Relaxed structures: Yb3Cu4Si4

One point defect at a time was put into Yb3Cu4Si4: Yb-on-Cu antisite; Yb vacancy (12-fold site). The perfect cell has 33 atoms. Its lattice was held, and the atoms relaxed.

A neutral Yb-on-Cu antisite in Yb3Cu4Si4 (C2/m), 33-atom cell, relaxed in r2SCAN:
33
Lattice="4.1186 -6.5301 0 -2.0593 3.265 6.7447 -8.2371 -6.53 0" pbc="T T T"
Si -2.039 -4.474 0.032
Si 2.058 -4.441 0.015
Si -2.076 -10.998 0.103
Yb -4.146 -6.523 0.055
Si -2.068 -8.652 0.171
Yb -4.08 -3.154 1.716
Yb 0.011 -3.238 1.7
Yb -4.163 -9.756 1.761
Cu -2.03 -1.131 2.13
Cu -6.251 -7.758 2.201
Cu -2.017 -7.716 2.275
Cu -2.022 -5.247 2.348
Cu 2.054 -5.23 2.316
Cu -6.188 -5.263 2.395
Si -4.151 -6.866 2.875
Si 0.014 -6.507 2.913
Si -0.001 -0.025 2.918
Si -1.94 -3.008 3.728
Si 2.038 -3.243 3.816
Si -6.282 -3.104 3.81
Cu -8.211 -4.566 4.402
Yb -4.061 -4.594 4.372
Cu -0.085 -4.525 4.4
Cu 0.056 -2.04 4.503
Cu -4.087 -1.942 4.459
Cu -4.179 -8.641 4.616
Yb -6.202 -6.656 5.034
Yb -2.037 -6.724 5.037
Yb -2.056 -0.016 4.973
Si -8.261 -5.342 6.686
Yb -2.022 -3.253 6.738
Yb 2.046 -3.266 6.74
Si -4.109 1.181 6.673

A neutral Yb-on-Cu antisite in Yb3Cu4Si4 (C2/m), 33-atom cell, relaxed in PBEsol:
33
Lattice="4.0846 -6.4785 0 -2.0423 3.2393 6.6754 -8.1688 -6.4782 0" pbc="T T T"
Si -2.022 -4.453 0.033
Si 2.04 -4.419 0.015
Si -2.058 -10.931 0.111
Yb -4.104 -6.472 0.051
Si -2.053 -8.578 0.173
Yb -4.127 -9.681 1.733
Yb 0.007 -3.212 1.668
Yb -4.046 -3.137 1.694
Cu -2.018 -1.118 2.102
Cu -6.205 -7.703 2.186
Cu -1.987 -7.65 2.258
Cu -2.012 -5.2 2.331
Cu 2.039 -5.184 2.298
Cu -6.13 -5.222 2.381
Si -4.115 -6.821 2.849
Si 0.017 -6.454 2.886
Si -0.003 -0.029 2.895
Si -1.926 -2.971 3.68
Si 2.022 -3.22 3.769
Si -6.228 -3.077 3.762
Yb -4.022 -4.558 4.328
Cu -8.14 -4.534 4.348
Cu -0.091 -4.488 4.346
Cu -4.063 -1.927 4.41
Cu 0.064 -2.016 4.453
Cu -4.148 -8.575 4.574
Yb -2.04 -0.017 4.931
Yb -2.03 -6.663 4.999
Yb -6.14 -6.593 4.997
Si -8.191 -5.284 6.618
Si -4.076 1.183 6.598
Yb -2.011 -3.233 6.662
Yb 2.026 -3.241 6.669

A neutral Yb vacancy (12-fold site) in Yb3Cu4Si4 (C2/m), 33-atom cell, relaxed in r2SCAN:
32
Lattice="4.1186 -6.5301 0 -2.0593 3.265 6.7447 -8.2371 -6.53 0" pbc="T T T"
Si -6.167 -8.607 0.009
Si 2.049 -4.453 0.009
Yb -4.113 -9.824 1.734
Yb -4.119 -3.265 1.68
Yb -0.006 -3.237 1.734
Cu -6.14 -5.324 2.246
Cu -2.097 -1.205 2.246
Cu -6.15 -7.777 2.302
Cu 2.031 -5.283 2.302
Cu -2.058 -7.791 2.429
Cu -2.06 -5.27 2.429
Si 0 0 2.925
Si -4.063 -6.536 2.997
Si -0.055 -6.524 2.997
Si -6.158 -3.358 3.778
Si 2.059 -3.265 3.805
Si -2.079 -3.172 3.778
Cu -4.027 -8.52 4.422
Cu -4.04 -4.528 4.431
Cu -0.091 -4.54 4.422
Cu -4.197 -2.002 4.431
Cu -8.246 -4.479 4.484
Cu 0.009 -2.05 4.484
Yb -6.178 -6.536 5.001
Yb -2.059 0.006 5.001
Si -4.087 -7.712 6.702
Si -4.097 -5.37 6.725
Yb -6.134 -3.275 6.738
Yb -2.103 -3.255 6.738
Yb 2.059 -3.265 6.73
Si -4.14 -1.16 6.725
Si -4.15 1.183 6.702

A neutral Yb vacancy (12-fold site) in Yb3Cu4Si4 (C2/m), 33-atom cell, relaxed in PBEsol:
32
Lattice="4.0846 -6.4785 0 -2.0423 3.2393 6.6754 -8.1688 -6.4782 0" pbc="T T T"
Si -6.115 -8.527 0.009
Yb -4.038 -6.496 0
Yb -0.046 -6.461 0
Si 2.03 -4.43 0.009
Yb -4.075 -9.754 1.703
Yb -4.084 -3.239 1.663
Yb -0.01 -3.203 1.703
Cu -6.087 -5.286 2.223
Cu -2.081 -1.192 2.223
Cu -6.095 -7.722 2.285
Cu 2.011 -5.235 2.285
Cu -2.042 -7.734 2.387
Cu -2.043 -5.223 2.387
Si 0 0 2.902
Si -4.027 -6.482 2.972
Si -0.057 -6.474 2.972
Si -6.106 -3.337 3.737
Si -2.062 -3.141 3.737
Si 2.042 -3.239 3.762
Cu -3.994 -8.458 4.372
Cu -8.179 -4.453 4.431
Cu -4.001 -4.492 4.393
Cu -0.09 -4.498 4.372
Cu -4.168 -1.986 4.393
Cu 0.01 -2.025 4.431
Yb -6.124 -6.485 4.961
Yb -2.045 0.007 4.961
Si -4.043 -7.668 6.629
Si -4.126 1.189 6.629
Si -4.058 -5.318 6.661
Yb 2.042 -3.239 6.661
Si -4.111 -1.16 6.661
